Relaxed structures: Ba2InNbO6

Biaxial strain was applied to Ba2InNbO6 in the (001) plane. Positive strain is tensile. The atoms and the rest of the lattice relaxed, so that the only stress is the imposed one.

Ba2InNbO6 (P4/mmm), -1% biaxial strain in the (001) plane, relaxed in PBE (Quantum ESPRESSO):
{"group": "P4/mmm", "cell": {"a": 4.128, "c": 8.591}, "sites": [["Ba", "2h", 0.5, 0.5, 0.2675], ["In", "1b", 0, 0, 0.5], ["Nb", "1a", 0, 0, 0], ["O", "2e", 0, 0.5, 0.5], ["O", "2f", 0, 0.5, 0], ["O", "2g", 0, 0, 0.2268]]}

Ba2InNbO6 (P4/mmm), -0.5% biaxial strain in the (001) plane, relaxed in PBE (Quantum ESPRESSO):
{"group": "P4/mmm", "cell": {"a": 4.149, "c": 8.556}, "sites": [["Ba", "2h", 0.5, 0.5, 0.2674], ["In", "1b", 0, 0, 0.5], ["Nb", "1a", 0, 0, 0], ["O", "2e", 0, 0.5, 0.5], ["O", "2f", 0, 0.5, 0], ["O", "2g", 0, 0, 0.2273]]}

Ba2InNbO6 (P4/mmm), +0.5% biaxial strain in the (001) plane, relaxed in PBE (Quantum ESPRESSO):
{"group": "P4/mmm", "cell": {"a": 4.19, "c": 8.492}, "sites": [["Ba", "2h", 0.5, 0.5, 0.2674], ["In", "1b", 0, 0, 0.5], ["Nb", "1a", 0, 0, 0], ["O", "2e", 0, 0.5, 0.5], ["O", "2f", 0, 0.5, 0], ["O", "2g", 0, 0, 0.228]]}

Ba2InNbO6 (P4/mmm), +1% biaxial strain in the (001) plane, relaxed in PBE (Quantum ESPRESSO):
{"group": "P4/mmm", "cell": {"a": 4.211, "c": 8.462}, "sites": [["Ba", "2h", 0.5, 0.5, 0.2674], ["In", "1b", 0, 0, 0.5], ["Nb", "1a", 0, 0, 0], ["O", "2e", 0, 0.5, 0.5], ["O", "2f", 0, 0.5, 0], ["O", "2g", 0, 0, 0.2284]]}

Ba2InNbO6 (P4/mmm), +1% biaxial strain in the (001) plane, other dimensions held, relaxed in PBE (Quantum ESPRESSO):
{"group": "P4/mmm", "cell": {"a": 4.211, "c": 8.523}, "sites": [["Ba", "2h", 0.5, 0.5, 0.2673], ["In", "1b", 0, 0, 0.5], ["Nb", "1a", 0, 0, 0], ["O", "2e", 0, 0.5, 0.5], ["O", "2f", 0, 0.5, 0], ["O", "2g", 0, 0, 0.2274]]}
